Relaxed structures: HfPdSi

In HfPdSi, every Hf atom was replaced by Ti or Zr. Each began in the structure of HfPdSi, and the atoms and the lattice relaxed within its symmetry.

HfPdSi (F-43m), relaxed in AM05 (Quantum ESPRESSO):
{"group": "F-43m", "cell": {"a": 6.011}, "sites": [["Hf", "4a", 0, 0, 0], ["Pd", "4d", 0.25, 0.25, 0.75], ["Si", "4b", 0, 0, 0.5]]}

HfPdSi (F-43m), relaxed in r2SCAN (VASP):
{"group": "F-43m", "cell": {"a": 6.03}, "sites": [["Hf", "4a", 0, 0, 0], ["Pd", "4d", 0.25, 0.25, 0.75], ["Si", "4b", 0, 0, 0.5]]}

HfPdSi (F-43m), relaxed in rev-vdW-DF2 (CP2K):
{"group": "F-43m", "cell": {"a": 6.052}, "sites": [["Hf", "4a", 0, 0, 0], ["Pd", "4d", 0.25, 0.25, 0.75], ["Si", "4b", 0, 0, 0.5]]}

TiPdSi (F-43m), relaxed in PBEsol (VASP):
{"group": "F-43m", "cell": {"a": 5.81}, "sites": [["Pd", "4d", 0.25, 0.25, 0.75], ["Si", "4b", 0, 0, 0.5], ["Ti", "4a", 0, 0, 0]]}

TiPdSi (F-43m), relaxed in AM05 (Quantum ESPRESSO):
{"group": "F-43m", "cell": {"a": 5.808}, "sites": [["Pd", "4d", 0.25, 0.25, 0.75], ["Si", "4b", 0, 0, 0.5], ["Ti", "4a", 0, 0, 0]]}

TiPdSi (F-43m), relaxed in rev-vdW-DF2 (CP2K):
{"group": "F-43m", "cell": {"a": 5.861}, "sites": [["Pd", "4d", 0.25, 0.25, 0.75], ["Si", "4b", 0, 0, 0.5], ["Ti", "4a", 0, 0, 0]]}

ZrPdSi (F-43m), relaxed in AM05 (Quantum ESPRESSO):
{"group": "F-43m", "cell": {"a": 6.03}, "sites": [["Pd", "4d", 0.25, 0.25, 0.75], ["Si", "4b", 0, 0, 0.5], ["Zr", "4a", 0, 0, 0]]}

ZrPdSi (F-43m), relaxed in r2SCAN (VASP):
{"group": "F-43m", "cell": {"a": 6.077}, "sites": [["Pd", "4d", 0.25, 0.25, 0.75], ["Si", "4b", 0, 0, 0.5], ["Zr", "4a", 0, 0, 0]]}

ZrPdSi (F-43m), relaxed in rev-vdW-DF2 (CP2K):
{"group": "F-43m", "cell": {"a": 6.097}, "sites": [["Pd", "4d", 0.25, 0.25, 0.75], ["Si", "4b", 0, 0, 0.5], ["Zr", "4a", 0, 0, 0]]}

TiPdSi (F-43m), held on the lattice of HfPdSi, relaxed in PBEsol (VASP):
{"group": "F-43m", "cell": {"a": 5.999}, "sites": [["Pd", "4d", 0.25, 0.25, 0.75], ["Si", "4b", 0, 0, 0.5], ["Ti", "4a", 0, 0, 0]]}

TiPdSi (F-43m), held on the lattice of HfPdSi, relaxed in AM05 (Quantum ESPRESSO):
{"group": "F-43m", "cell": {"a": 6.011}, "sites": [["Pd", "4d", 0.25, 0.25, 0.75], ["Si", "4b", 0, 0, 0.5], ["Ti", "4a", 0, 0, 0]]}

TiPdSi (F-43m), held on the lattice of HfPdSi, relaxed in r2SCAN (VASP):
{"group": "F-43m", "cell": {"a": 6.03}, "sites": [["Pd", "4d", 0.25, 0.25, 0.75], ["Si", "4b", 0, 0, 0.5], ["Ti", "4a", 0, 0, 0]]}

TiPdSi (F-43m), held on the lattice of HfPdSi, relaxed in rev-vdW-DF2 (CP2K):
{"group": "F-43m", "cell": {"a": 6.052}, "sites": [["Pd", "4d", 0.25, 0.25, 0.75], ["Si", "4b", 0, 0, 0.5], ["Ti", "4a", 0, 0, 0]]}
